Relaxed structures: Si2CGe

In Si2CGe, every Si atom was replaced by Sn or Pb. Each began in the structure of Si2CGe, and the atoms and the lattice relaxed within its symmetry.

Si2CGe (P3m1), relaxed in r2SCAN (our DFT code):
{"group": "P3m1", "cell": {"a": 3.459, "c": 17.636}, "sites": [["C", "1b", "1/3", "2/3", 0.308], ["C", "1c", "2/3", "1/3", 0.4475], ["C", "1c", "2/3", "1/3", 0.7825], ["Ge", "1b", "1/3", "2/3", 0.613], ["Ge", "1b", "1/3", "2/3", 0.9477], ["Ge", "1c", "2/3", "1/3", 0.1397], ["Si", "1b", "1/3", "2/3", 0.1999], ["Si", "1b", "1/3", "2/3", 0.4782], ["Si", "1b", "1/3", "2/3", 0.8131], ["Si", "1c", "2/3", "1/3", 0.0069], ["Si", "1c", "2/3", "1/3", 0.3396], ["Si", "1c", "2/3", "1/3", 0.6739]]}

Si2CGe (P3m1), relaxed in r2SCAN+SOC (our DFT code):
{"group": "P3m1", "cell": {"a": 3.459, "c": 17.636}, "sites": [["C", "1b", "1/3", "2/3", 0.308], ["C", "1c", "2/3", "1/3", 0.4475], ["C", "1c", "2/3", "1/3", 0.7824], ["Ge", "1b", "1/3", "2/3", 0.613], ["Ge", "1b", "1/3", "2/3", 0.9477], ["Ge", "1c", "2/3", "1/3", 0.1397], ["Si", "1b", "1/3", "2/3", 0.1999], ["Si", "1b", "1/3", "2/3", 0.4782], ["Si", "1b", "1/3", "2/3", 0.8131], ["Si", "1c", "2/3", "1/3", 0.0069], ["Si", "1c", "2/3", "1/3", 0.3397], ["Si", "1c", "2/3", "1/3", 0.6739]]}

Si2CGe (P3m1), relaxed in MS1 (VASP):
{"group": "P3m1", "cell": {"a": 3.467, "c": 17.595}, "sites": [["C", "1b", "1/3", "2/3", 0.3076], ["C", "1c", "2/3", "1/3", 0.4478], ["C", "1c", "2/3", "1/3", 0.7823], ["Ge", "1b", "1/3", "2/3", 0.6139], ["Ge", "1b", "1/3", "2/3", 0.948], ["Ge", "1c", "2/3", "1/3", 0.1396], ["Si", "1b", "1/3", "2/3", 0.1991], ["Si", "1b", "1/3", "2/3", 0.4792], ["Si", "1b", "1/3", "2/3", 0.8132], ["Si", "1c", "2/3", "1/3", 0.0066], ["Si", "1c", "2/3", "1/3", 0.3396], ["Si", "1c", "2/3", "1/3", 0.6732]]}

Si2CGe (P3m1), relaxed in HSE06 (our DFT code):
{"group": "P3m1", "cell": {"a": 3.451, "c": 17.634}, "sites": [["C", "1b", "1/3", "2/3", 0.3087], ["C", "1c", "2/3", "1/3", 0.4476], ["C", "1c", "2/3", "1/3", 0.7821], ["Ge", "1b", "1/3", "2/3", 0.6129], ["Ge", "1b", "1/3", "2/3", 0.9471], ["Ge", "1c", "2/3", "1/3", 0.14], ["Si", "1b", "1/3", "2/3", 0.2009], ["Si", "1b", "1/3", "2/3", 0.478], ["Si", "1b", "1/3", "2/3", 0.8121], ["Si", "1c", "2/3", "1/3", 0.0072], ["Si", "1c", "2/3", "1/3", 0.34], ["Si", "1c", "2/3", "1/3", 0.6735]]}

Si2CGe (P3m1), relaxed in HSEsol+SOC (our DFT code):
{"group": "P3m1", "cell": {"a": 3.428, "c": 17.558}, "sites": [["C", "1b", "1/3", "2/3", 0.3089], ["C", "1c", "2/3", "1/3", 0.4477], ["C", "1c", "2/3", "1/3", 0.7823], ["Ge", "1b", "1/3", "2/3", 0.6125], ["Ge", "1b", "1/3", "2/3", 0.9469], ["Ge", "1c", "2/3", "1/3", 0.1399], ["Si", "1b", "1/3", "2/3", 0.201], ["Si", "1b", "1/3", "2/3", 0.4778], ["Si", "1b", "1/3", "2/3", 0.8121], ["Si", "1c", "2/3", "1/3", 0.0073], ["Si", "1c", "2/3", "1/3", 0.34], ["Si", "1c", "2/3", "1/3", 0.6737]]}

Si2CGe (P3m1), relaxed in LDA (CP2K):
{"group": "P3m1", "cell": {"a": 3.407, "c": 17.502}, "sites": [["C", "1b", "1/3", "2/3", 0.3085], ["C", "1c", "2/3", "1/3", 0.4476], ["C", "1c", "2/3", "1/3", 0.7825], ["Ge", "1b", "1/3", "2/3", 0.6125], ["Ge", "1b", "1/3", "2/3", 0.947], ["Ge", "1c", "2/3", "1/3", 0.1399], ["Si", "1b", "1/3", "2/3", 0.2006], ["Si", "1b", "1/3", "2/3", 0.4777], ["Si", "1b", "1/3", "2/3", 0.8125], ["Si", "1c", "2/3", "1/3", 0.0073], ["Si", "1c", "2/3", "1/3", 0.3397], ["Si", "1c", "2/3", "1/3", 0.6742]]}

Sn2CGe (P3m1), relaxed in r2SCAN (our DFT code):
{"group": "P3m1", "cell": {"a": 3.925, "c": 19.767}, "sites": [["C", "1b", "1/3", "2/3", 0.3069], ["C", "1c", "2/3", "1/3", 0.4497], ["C", "1c", "2/3", "1/3", 0.7844], ["Ge", "1b", "1/3", "2/3", 0.6144], ["Ge", "1b", "1/3", "2/3", 0.9494], ["Ge", "1c", "2/3", "1/3", 0.1378], ["Sn", "1b", "1/3", "2/3", 0.1952], ["Sn", "1b", "1/3", "2/3", 0.4806], ["Sn", "1b", "1/3", "2/3", 0.8153], ["Sn", "1c", "2/3", "1/3", 0.0061], ["Sn", "1c", "2/3", "1/3", 0.3378], ["Sn", "1c", "2/3", "1/3", 0.6723]]}

Sn2CGe (P3m1), relaxed in PBEsol (our DFT code):
{"group": "P3m1", "cell": {"a": 3.899, "c": 19.79}, "sites": [["C", "1b", "1/3", "2/3", 0.3079], ["C", "1c", "2/3", "1/3", 0.4496], ["C", "1c", "2/3", "1/3", 0.7844], ["Ge", "1b", "1/3", "2/3", 0.6132], ["Ge", "1b", "1/3", "2/3", 0.9483], ["Ge", "1c", "2/3", "1/3", 0.138], ["Sn", "1b", "1/3", "2/3", 0.1968], ["Sn", "1b", "1/3", "2/3", 0.4795], ["Sn", "1b", "1/3", "2/3", 0.8145], ["Sn", "1c", "2/3", "1/3", 0.0066], ["Sn", "1c", "2/3", "1/3", 0.3381], ["Sn", "1c", "2/3", "1/3", 0.6729]]}

Sn2CGe (P3m1), relaxed in r2SCAN+SOC (our DFT code):
{"group": "P3m1", "cell": {"a": 3.924, "c": 19.769}, "sites": [["C", "1b", "1/3", "2/3", 0.3069], ["C", "1c", "2/3", "1/3", 0.4497], ["C", "1c", "2/3", "1/3", 0.7843], ["Ge", "1b", "1/3", "2/3", 0.6144], ["Ge", "1b", "1/3", "2/3", 0.9493], ["Ge", "1c", "2/3", "1/3", 0.1378], ["Sn", "1b", "1/3", "2/3", 0.1953], ["Sn", "1b", "1/3", "2/3", 0.4806], ["Sn", "1b", "1/3", "2/3", 0.8152], ["Sn", "1c", "2/3", "1/3", 0.0061], ["Sn", "1c", "2/3", "1/3", 0.3379], ["Sn", "1c", "2/3", "1/3", 0.6723]]}

Sn2CGe (P3m1), relaxed in HSE06 (our DFT code):
{"group": "P3m1", "cell": {"a": 3.913, "c": 19.73}, "sites": [["C", "1b", "1/3", "2/3", 0.3072], ["C", "1c", "2/3", "1/3", 0.4497], ["C", "1c", "2/3", "1/3", 0.784], ["Ge", "1b", "1/3", "2/3", 0.6146], ["Ge", "1b", "1/3", "2/3", 0.9489], ["Ge", "1c", "2/3", "1/3", 0.138], ["Sn", "1b", "1/3", "2/3", 0.1958], ["Sn", "1b", "1/3", "2/3", 0.4809], ["Sn", "1b", "1/3", "2/3", 0.8145], ["Sn", "1c", "2/3", "1/3", 0.0061], ["Sn", "1c", "2/3", "1/3", 0.3382], ["Sn", "1c", "2/3", "1/3", 0.672]]}

Sn2CGe (P3m1), relaxed in HSEsol+SOC (our DFT code):
{"group": "P3m1", "cell": {"a": 3.876, "c": 19.582}, "sites": [["C", "1b", "1/3", "2/3", 0.3073], ["C", "1c", "2/3", "1/3", 0.4498], ["C", "1c", "2/3", "1/3", 0.7842], ["Ge", "1b", "1/3", "2/3", 0.6144], ["Ge", "1b", "1/3", "2/3", 0.9487], ["Ge", "1c", "2/3", "1/3", 0.1377], ["Sn", "1b", "1/3", "2/3", 0.1957], ["Sn", "1b", "1/3", "2/3", 0.4811], ["Sn", "1b", "1/3", "2/3", 0.8147], ["Sn", "1c", "2/3", "1/3", 0.0062], ["Sn", "1c", "2/3", "1/3", 0.3382], ["Sn", "1c", "2/3", "1/3", 0.6721]]}

Sn2CGe (P3m1), relaxed in LDA (CP2K):
{"group": "P3m1", "cell": {"a": 3.843, "c": 19.458}, "sites": [["C", "1b", "1/3", "2/3", 0.3061], ["C", "1c", "2/3", "1/3", 0.4496], ["C", "1c", "2/3", "1/3", 0.7842], ["Ge", "1b", "1/3", "2/3", 0.6148], ["Ge", "1b", "1/3", "2/3", 0.9493], ["Ge", "1c", "2/3", "1/3", 0.1375], ["Sn", "1b", "1/3", "2/3", 0.1946], ["Sn", "1b", "1/3", "2/3", 0.4816], ["Sn", "1b", "1/3", "2/3", 0.8159], ["Sn", "1c", "2/3", "1/3", 0.0058], ["Sn", "1c", "2/3", "1/3", 0.3383], ["Sn", "1c", "2/3", "1/3", 0.6723]]}

Pb2CGe (P3m1), unstable to distortion according to a learned potential, relaxed in r2SCAN (our DFT code):
{"group": "P3m1", "cell": {"a": 4.092, "c": 20.651}, "sites": [["C", "1b", "1/3", "2/3", 0.3062], ["C", "1c", "2/3", "1/3", 0.4504], ["C", "1c", "2/3", "1/3", 0.7848], ["Ge", "1b", "1/3", "2/3", 0.6146], ["Ge", "1b", "1/3", "2/3", 0.9498], ["Ge", "1c", "2/3", "1/3", 0.1372], ["Pb", "1b", "1/3", "2/3", 0.1948], ["Pb", "1b", "1/3", "2/3", 0.4805], ["Pb", "1b", "1/3", "2/3", 0.8153], ["Pb", "1c", "2/3", "1/3", 0.0064], ["Pb", "1c", "2/3", "1/3", 0.3377], ["Pb", "1c", "2/3", "1/3", 0.6724]]}

Pb2CGe (P3m1), unstable to distortion according to a learned potential, relaxed in PBEsol (our DFT code):
{"group": "P3m1", "cell": {"a": 4.04, "c": 20.827}, "sites": [["C", "1b", "1/3", "2/3", 0.3079], ["C", "1c", "2/3", "1/3", 0.4501], ["C", "1c", "2/3", "1/3", 0.7837], ["Ge", "1b", "1/3", "2/3", 0.6123], ["Ge", "1b", "1/3", "2/3", 0.9473], ["Ge", "1c", "2/3", "1/3", 0.1375], ["Pb", "1b", "1/3", "2/3", 0.1983], ["Pb", "1b", "1/3", "2/3", 0.4795], ["Pb", "1b", "1/3", "2/3", 0.8134], ["Pb", "1c", "2/3", "1/3", 0.0078], ["Pb", "1c", "2/3", "1/3", 0.3389], ["Pb", "1c", "2/3", "1/3", 0.6733]]}

Pb2CGe (P3m1), unstable to distortion according to a learned potential, relaxed in r2SCAN+SOC (our DFT code):
{"group": "P3m1", "cell": {"a": 4.083, "c": 20.599}, "sites": [["C", "1b", "1/3", "2/3", 0.3065], ["C", "1c", "2/3", "1/3", 0.4504], ["C", "1c", "2/3", "1/3", 0.7848], ["Ge", "1b", "1/3", "2/3", 0.6145], ["Ge", "1b", "1/3", "2/3", 0.9498], ["Ge", "1c", "2/3", "1/3", 0.1372], ["Pb", "1b", "1/3", "2/3", 0.1948], ["Pb", "1b", "1/3", "2/3", 0.4804], ["Pb", "1b", "1/3", "2/3", 0.8154], ["Pb", "1c", "2/3", "1/3", 0.0063], ["Pb", "1c", "2/3", "1/3", 0.3377], ["Pb", "1c", "2/3", "1/3", 0.6723]]}

Pb2CGe (P3m1), unstable to distortion according to a learned potential, relaxed in HSE06 (our DFT code):
{"group": "P3m1", "cell": {"a": 4.075, "c": 20.508}, "sites": [["C", "1b", "1/3", "2/3", 0.3063], ["C", "1c", "2/3", "1/3", 0.4502], ["C", "1c", "2/3", "1/3", 0.7848], ["Ge", "1b", "1/3", "2/3", 0.6147], ["Ge", "1b", "1/3", "2/3", 0.9501], ["Ge", "1c", "2/3", "1/3", 0.1374], ["Pb", "1b", "1/3", "2/3", 0.1946], ["Pb", "1b", "1/3", "2/3", 0.4802], ["Pb", "1b", "1/3", "2/3", 0.8155], ["Pb", "1c", "2/3", "1/3", 0.0063], ["Pb", "1c", "2/3", "1/3", 0.3374], ["Pb", "1c", "2/3", "1/3", 0.6725]]}

Pb2CGe (P3m1), unstable to distortion according to a learned potential, relaxed in HSEsol+SOC (our DFT code):
{"group": "P3m1", "cell": {"a": 4.02, "c": 20.273}, "sites": [["C", "1b", "1/3", "2/3", 0.3068], ["C", "1c", "2/3", "1/3", 0.4505], ["C", "1c", "2/3", "1/3", 0.7846], ["Ge", "1b", "1/3", "2/3", 0.6143], ["Ge", "1b", "1/3", "2/3", 0.9496], ["Ge", "1c", "2/3", "1/3", 0.1375], ["Pb", "1b", "1/3", "2/3", 0.1949], ["Pb", "1b", "1/3", "2/3", 0.4804], ["Pb", "1b", "1/3", "2/3", 0.8153], ["Pb", "1c", "2/3", "1/3", 0.0063], ["Pb", "1c", "2/3", "1/3", 0.3377], ["Pb", "1c", "2/3", "1/3", 0.6721]]}

Pb2CGe (P3m1), unstable to distortion according to a learned potential, relaxed in LDA (CP2K):
{"group": "P3m1", "cell": {"a": 3.97, "c": 20.038}, "sites": [["C", "1b", "1/3", "2/3", 0.3057], ["C", "1c", "2/3", "1/3", 0.4504], ["C", "1c", "2/3", "1/3", 0.7846], ["Ge", "1b", "1/3", "2/3", 0.6148], ["Ge", "1b", "1/3", "2/3", 0.95], ["Ge", "1c", "2/3", "1/3", 0.1371], ["Pb", "1b", "1/3", "2/3", 0.1938], ["Pb", "1b", "1/3", "2/3", 0.4814], ["Pb", "1b", "1/3", "2/3", 0.8163], ["Pb", "1c", "2/3", "1/3", 0.0058], ["Pb", "1c", "2/3", "1/3", 0.3379], ["Pb", "1c", "2/3", "1/3", 0.6721]]}
